Relaxed structures: MgCd4HgSe6

In MgCd4HgSe6, a fraction x of the Se atoms was replaced by S. Every composition used one cell of 12 atoms with 6 of these sites, and the atoms and the lattice relaxed.

MgCd4HgSe6 (Cm), relaxed in r2SCAN (VASP):
{"group": "Cm", "cell": {"a": 15.961, "b": 4.332, "c": 10.291, "beta": 105.38}, "sites": [["Cd", "2a", 0.0552, 0, 0.614], ["Cd", "2a", 0.1093, 0, 0.222], ["Cd", "2a", 0.2784, 0.5, 0.5571], ["Cd", "2a", 0.3897, 0, 0.2767], ["Hg", "2a", 0.2239, 0.5, 0.9414], ["Mg", "2a", 0.4438, 0, 0.8893], ["Se", "2a", 0.0123, 0.5, 0.1455], ["Se", "2a", 0.0658, 0.5, 0.7666], ["Se", "2a", 0.1803, 0, 0.4871], ["Se", "2a", 0.2359, 0, 0.0979], ["Se", "2a", 0.3541, 0.5, 0.8213], ["Se", "2a", 0.4031, 0.5, 0.4294]]}

MgCd4HgSe6 (Cm), relaxed in PBEsol (VASP):
{"group": "Cm", "cell": {"a": 15.847, "b": 4.306, "c": 10.223, "beta": 105.39}, "sites": [["Cd", "2a", 0.0551, 0, 0.6135], ["Cd", "2a", 0.1097, 0, 0.2223], ["Cd", "2a", 0.278, 0.5, 0.5565], ["Cd", "2a", 0.39, 0, 0.2772], ["Hg", "2a", 0.2236, 0.5, 0.9423], ["Mg", "2a", 0.4436, 0, 0.889], ["Se", "2a", 0.0129, 0.5, 0.147], ["Se", "2a", 0.0666, 0.5, 0.7657], ["Se", "2a", 0.1803, 0, 0.4869], ["Se", "2a", 0.2362, 0, 0.0981], ["Se", "2a", 0.3527, 0.5, 0.8203], ["Se", "2a", 0.403, 0.5, 0.4295]]}

MgCd4HgSe6 (Cm), relaxed in AM05 (SIESTA):
{"group": "Cm", "cell": {"a": 15.916, "b": 4.34, "c": 10.294, "beta": 105.3}, "sites": [["Cd", "2a", 0.0546, 0, 0.6127], ["Cd", "2a", 0.1098, 0, 0.2242], ["Cd", "2a", 0.2783, 0.5, 0.5563], ["Cd", "2a", 0.3897, 0, 0.2772], ["Hg", "2a", 0.2234, 0.5, 0.9433], ["Mg", "2a", 0.4439, 0, 0.8883], ["Se", "2a", 0.0133, 0.5, 0.1474], ["Se", "2a", 0.0671, 0.5, 0.7643], ["Se", "2a", 0.1808, 0, 0.4877], ["Se", "2a", 0.2359, 0, 0.0981], ["Se", "2a", 0.3522, 0.5, 0.8201], ["Se", "2a", 0.4029, 0.5, 0.4286]]}

MgCd4HgSe4S2 (Cm), relaxed in PBEsol (VASP):
{"group": "Cm", "cell": {"a": 15.617, "b": 4.244, "c": 10.077, "beta": 105.36}, "sites": [["Cd", "2a", 0.0581, 0, 0.606], ["Cd", "2a", 0.1157, 0, 0.2269], ["Cd", "2a", 0.272, 0.5, 0.5553], ["Cd", "2a", 0.3868, 0, 0.2715], ["Hg", "2a", 0.2231, 0.5, 0.9541], ["Mg", "2a", 0.4442, 0, 0.8871], ["S", "2a", 0.1812, 0, 0.4854], ["S", "2a", 0.2361, 0, 0.1], ["Se", "2a", 0.0156, 0.5, 0.148], ["Se", "2a", 0.0689, 0.5, 0.7637], ["Se", "2a", 0.3498, 0.5, 0.8216], ["Se", "2a", 0.4003, 0.5, 0.4287]]}

MgCd4HgSe4S2 (Cm), relaxed in AM05 (SIESTA):
{"group": "Cm", "cell": {"a": 15.675, "b": 4.277, "c": 10.144, "beta": 105.23}, "sites": [["Cd", "2a", 0.0583, 0, 0.6052], ["Cd", "2a", 0.1155, 0, 0.2286], ["Cd", "2a", 0.2724, 0.5, 0.555], ["Cd", "2a", 0.386, 0, 0.2714], ["Hg", "2a", 0.2227, 0.5, 0.956], ["Mg", "2a", 0.4442, 0, 0.8861], ["S", "2a", 0.182, 0, 0.4855], ["S", "2a", 0.2357, 0, 0.1004], ["Se", "2a", 0.0156, 0.5, 0.1481], ["Se", "2a", 0.0695, 0.5, 0.7624], ["Se", "2a", 0.3491, 0.5, 0.8216], ["Se", "2a", 0.4007, 0.5, 0.4281]]}

MgCd4HgSe3S3 (Cm), relaxed in PBEsol (VASP):
{"group": "Cm", "cell": {"a": 15.5, "b": 4.211, "c": 10.003, "beta": 105.36}, "sites": [["Cd", "2a", 0.0584, 0, 0.6068], ["Cd", "2a", 0.1173, 0, 0.2255], ["Cd", "2a", 0.2741, 0.5, 0.5645], ["Cd", "2a", 0.3883, 0, 0.2726], ["Hg", "2a", 0.2249, 0.5, 0.9484], ["Mg", "2a", 0.436, 0, 0.8829], ["S", "2a", 0.1827, 0, 0.4871], ["S", "2a", 0.2382, 0, 0.0968], ["S", "2a", 0.3503, 0.5, 0.8226], ["Se", "2a", 0.0154, 0.5, 0.1444], ["Se", "2a", 0.0665, 0.5, 0.7659], ["Se", "2a", 0.3997, 0.5, 0.4308]]}

MgCd4HgSe3S3 (Cm), relaxed in AM05 (SIESTA):
{"group": "Cm", "cell": {"a": 15.572, "b": 4.242, "c": 10.067, "beta": 105.28}, "sites": [["Cd", "2a", 0.0587, 0, 0.6062], ["Cd", "2a", 0.1168, 0, 0.2266], ["Cd", "2a", 0.2742, 0.5, 0.5641], ["Cd", "2a", 0.3872, 0, 0.2728], ["Hg", "2a", 0.2256, 0.5, 0.9503], ["Mg", "2a", 0.4364, 0, 0.8816], ["S", "2a", 0.1831, 0, 0.4871], ["S", "2a", 0.2376, 0, 0.0972], ["S", "2a", 0.3495, 0.5, 0.8217], ["Se", "2a", 0.015, 0.5, 0.1448], ["Se", "2a", 0.0676, 0.5, 0.7651], ["Se", "2a", 0.4, 0.5, 0.4307]]}

MgCd4HgSeS5 (Cm), relaxed in PBEsol (VASP):
{"group": "Cm", "cell": {"a": 15.254, "b": 4.155, "c": 9.85, "beta": 105.24}, "sites": [["Cd", "2a", 0.0542, 0, 0.6132], ["Cd", "2a", 0.1079, 0, 0.2242], ["Cd", "2a", 0.276, 0.5, 0.5476], ["Cd", "2a", 0.3884, 0, 0.2756], ["Hg", "2a", 0.2218, 0.5, 0.9472], ["Mg", "2a", 0.4517, 0, 0.8941], ["S", "2a", 0.0132, 0.5, 0.1492], ["S", "2a", 0.068, 0.5, 0.764], ["S", "2a", 0.179, 0, 0.4858], ["S", "2a", 0.2342, 0, 0.101], ["S", "2a", 0.4035, 0.5, 0.4267], ["Se", "2a", 0.3537, 0.5, 0.8197]]}

MgCd4HgSeS5 (Cm), relaxed in AM05 (SIESTA):
{"group": "Cm", "cell": {"a": 15.303, "b": 4.186, "c": 9.912, "beta": 105.14}, "sites": [["Cd", "2a", 0.0541, 0, 0.6124], ["Cd", "2a", 0.1082, 0, 0.2259], ["Cd", "2a", 0.2765, 0.5, 0.5472], ["Cd", "2a", 0.3885, 0, 0.2757], ["Hg", "2a", 0.2204, 0.5, 0.9485], ["Mg", "2a", 0.4515, 0, 0.8935], ["S", "2a", 0.0138, 0.5, 0.1499], ["S", "2a", 0.0681, 0.5, 0.762], ["S", "2a", 0.1797, 0, 0.4862], ["S", "2a", 0.2342, 0, 0.1014], ["S", "2a", 0.4038, 0.5, 0.4259], ["Se", "2a", 0.3528, 0.5, 0.8198]]}

MgCd4HgS6 (Cm), relaxed in PBEsol (VASP):
{"group": "Cm", "cell": {"a": 15.144, "b": 4.123, "c": 9.776, "beta": 105.24}, "sites": [["Cd", "2a", 0.0548, 0, 0.6142], ["Cd", "2a", 0.1092, 0, 0.222], ["Cd", "2a", 0.2781, 0.5, 0.557], ["Cd", "2a", 0.3897, 0, 0.277], ["Hg", "2a", 0.2239, 0.5, 0.9416], ["Mg", "2a", 0.4437, 0, 0.8894], ["S", "2a", 0.0125, 0.5, 0.1457], ["S", "2a", 0.0661, 0.5, 0.7664], ["S", "2a", 0.1802, 0, 0.4869], ["S", "2a", 0.2361, 0, 0.0978], ["S", "2a", 0.3541, 0.5, 0.8208], ["S", "2a", 0.4031, 0.5, 0.4292]]}

MgCd4HgS6 (Cm), relaxed in AM05 (SIESTA):
{"group": "Cm", "cell": {"a": 15.199, "b": 4.153, "c": 9.833, "beta": 105.15}, "sites": [["Cd", "2a", 0.0547, 0, 0.6137], ["Cd", "2a", 0.1091, 0, 0.2234], ["Cd", "2a", 0.2783, 0.5, 0.5566], ["Cd", "2a", 0.3894, 0, 0.2773], ["Hg", "2a", 0.2237, 0.5, 0.943], ["Mg", "2a", 0.4437, 0, 0.8886], ["S", "2a", 0.0128, 0.5, 0.1464], ["S", "2a", 0.0667, 0.5, 0.7648], ["S", "2a", 0.1807, 0, 0.4872], ["S", "2a", 0.236, 0, 0.0983], ["S", "2a", 0.3533, 0.5, 0.8202], ["S", "2a", 0.4034, 0.5, 0.4288]]}
